Relaxed structures: MgZrAg

Films of MgZrAg were cut with (100), (110) or (101) faces. Each has the bulk's composition, and bare surfaces. Indices refer to the conventional cell of the ordered crystal (P4/nmm). The in-plane lattice was held at the bulk's, and all atoms relaxed.

The (100) surface of MgZrAg (P4/nmm), 11.5 Å film, relaxed in r2SCAN:
21
Lattice="3.3274 0 0 0 11.0499 0 0 0 22.873" pbc="T T F"
Ag 0 3.113 6.378
Mg 0 9.877 6.385
Zr 0 6.26 6.563
Mg 1.664 1.175 7.761
Ag 1.664 8.282 7.936
Zr 1.664 4.497 8.291
Mg 0 10.06 9.561
Ag 0 2.414 9.812
Zr 0 6.631 9.84
Mg 1.664 0.869 11.436
Zr 1.664 4.457 11.436
Ag 1.664 8.69 11.436
Zr 0 6.631 13.033
Ag 0 2.414 13.061
Mg 0 10.06 13.312
Zr 1.664 4.497 14.582
Ag 1.664 8.282 14.937
Mg 1.664 1.175 15.111
Zr 0 6.26 16.31
Ag 0 3.113 16.495
Mg 0 9.877 16.488

The (100) surface of MgZrAg (P4/nmm), 11.5 Å film, relaxed in PBEsol:
21
Lattice="3.2951 0 0 0 11.0159 0 0 0 22.873" pbc="T T F"
Ag 0 3.16 6.436
Mg 0 9.805 6.426
Zr 0 6.224 6.634
Mg 1.648 1.201 7.74
Ag 1.648 8.22 8.003
Zr 1.648 4.496 8.359
Mg 0 10.038 9.559
Ag 0 2.396 9.807
Zr 0 6.614 9.887
Mg 1.648 0.863 11.436
Zr 1.648 4.42 11.436
Ag 1.648 8.682 11.436
Zr 0 6.614 12.986
Ag 0 2.396 13.066
Mg 0 10.038 13.314
Zr 1.648 4.496 14.514
Ag 1.648 8.22 14.87
Mg 1.648 1.201 15.133
Zr 0 6.224 16.239
Ag 0 3.16 16.437
Mg 0 9.805 16.447

The (110) surface of MgZrAg (P4/nmm), 11.6 Å film, relaxed in r2SCAN:
30
Lattice="11.0499 0 0 0 4.7057 0 0 0 22.3083" pbc="T T F"
Mg 1.096 1.176 6.304
Mg 9.954 3.529 6.304
Ag 8.317 1.176 6.54
Ag 2.733 3.529 6.54
Zr 4.485 1.176 6.68
Zr 6.565 3.529 6.68
Mg 10.059 1.176 8.69
Mg 0.991 3.529 8.69
Ag 2.499 1.176 8.8
Ag 8.551 3.529 8.8
Zr 6.574 1.176 8.89
Zr 4.476 3.529 8.89
Mg 0.982 1.176 11.154
Zr 4.454 1.176 11.154
Ag 8.586 1.176 11.154
Ag 2.464 3.529 11.154
Zr 6.596 3.529 11.154
Mg 10.068 3.529 11.154
Zr 6.574 1.176 13.419
Zr 4.476 3.529 13.419
Ag 2.499 1.176 13.508
Ag 8.551 3.529 13.508
Mg 10.059 1.176 13.618
Mg 0.991 3.529 13.618
Zr 4.485 1.176 15.629
Zr 6.565 3.529 15.629
Ag 8.317 1.176 15.769
Ag 2.733 3.529 15.769
Mg 1.096 1.176 16.004
Mg 9.954 3.529 16.004

The (110) surface of MgZrAg (P4/nmm), 11.6 Å film, relaxed in PBEsol:
30
Lattice="11.0159 0 0 0 4.66 0 0 0 22.3083" pbc="T T F"
Mg 1.154 1.165 6.297
Mg 9.862 3.495 6.297
Ag 8.216 1.165 6.575
Ag 2.8 3.495 6.575
Zr 4.507 1.165 6.754
Zr 6.509 3.495 6.754
Mg 10.024 1.165 8.672
Mg 0.992 3.495 8.672
Ag 2.498 1.165 8.827
Ag 8.518 3.495 8.827
Zr 6.563 1.165 8.948
Zr 4.453 3.495 8.948
Mg 0.967 1.165 11.154
Zr 4.434 1.165 11.154
Ag 8.586 1.165 11.154
Ag 2.43 3.495 11.154
Zr 6.582 3.495 11.154
Mg 10.049 3.495 11.154
Zr 6.563 1.165 13.36
Zr 4.453 3.495 13.36
Ag 2.498 1.165 13.481
Ag 8.518 3.495 13.481
Mg 10.024 1.165 13.637
Mg 0.992 3.495 13.637
Zr 4.507 1.165 15.554
Zr 6.509 3.495 15.554
Ag 8.216 1.165 15.734
Ag 2.8 3.495 15.734
Mg 1.154 1.165 16.011
Mg 9.862 3.495 16.011

The (101) surface of MgZrAg (P4/nmm), 12.6 Å film, relaxed in r2SCAN:
24
Lattice="11.54 0 0 0 3.3274 0 0 0 24.6397" pbc="T T F"
Mg 9.388 1.664 6.395
Zr 4.325 0 6.749
Ag 7.341 0 7.321
Ag 1.924 1.664 7.46
Mg 11.294 0 8.359
Zr 5.464 1.664 8.905
Mg 8.676 1.664 9.407
Zr 2.958 0 9.679
Ag 0.533 1.664 10.55
Ag 6.93 0 10.991
Mg 10.065 0 11.62
Zr 4.459 1.664 11.907
Zr 1.902 0 12.733
Mg 7.836 1.664 13.02
Ag 10.971 1.664 13.649
Ag 5.828 0 14.089
Zr 3.403 1.664 14.961
Mg 9.225 0 15.233
Zr 0.897 0 15.734
Mg 6.607 1.664 16.281
Ag 4.437 0 17.18
Ag 10.56 1.664 17.319
Zr 2.036 1.664 17.89
Mg 8.513 0 18.244

The (101) surface of MgZrAg (P4/nmm), 12.6 Å film, relaxed in PBEsol:
24
Lattice="11.4982 0 0 0 3.2951 0 0 0 24.6397" pbc="T T F"
Mg 9.295 1.648 6.411
Zr 4.299 0 6.831
Ag 7.259 0 7.362
Ag 1.937 1.648 7.532
Mg 11.252 0 8.361
Zr 5.423 1.648 8.967
Mg 8.601 1.648 9.404
Zr 2.938 0 9.726
Ag 0.537 1.648 10.556
Ag 6.896 0 11.026
Mg 10.018 0 11.591
Zr 4.444 1.648 11.923
Zr 1.894 0 12.717
Mg 7.818 1.648 13.049
Ag 10.94 1.648 13.614
Ag 5.801 0 14.083
Zr 3.4 1.648 14.913
Mg 9.235 0 15.236
Zr 0.915 0 15.672
Mg 6.584 1.648 16.278
Ag 4.401 0 17.108
Ag 10.577 1.648 17.277
Zr 2.039 1.648 17.809
Mg 8.541 0 18.229
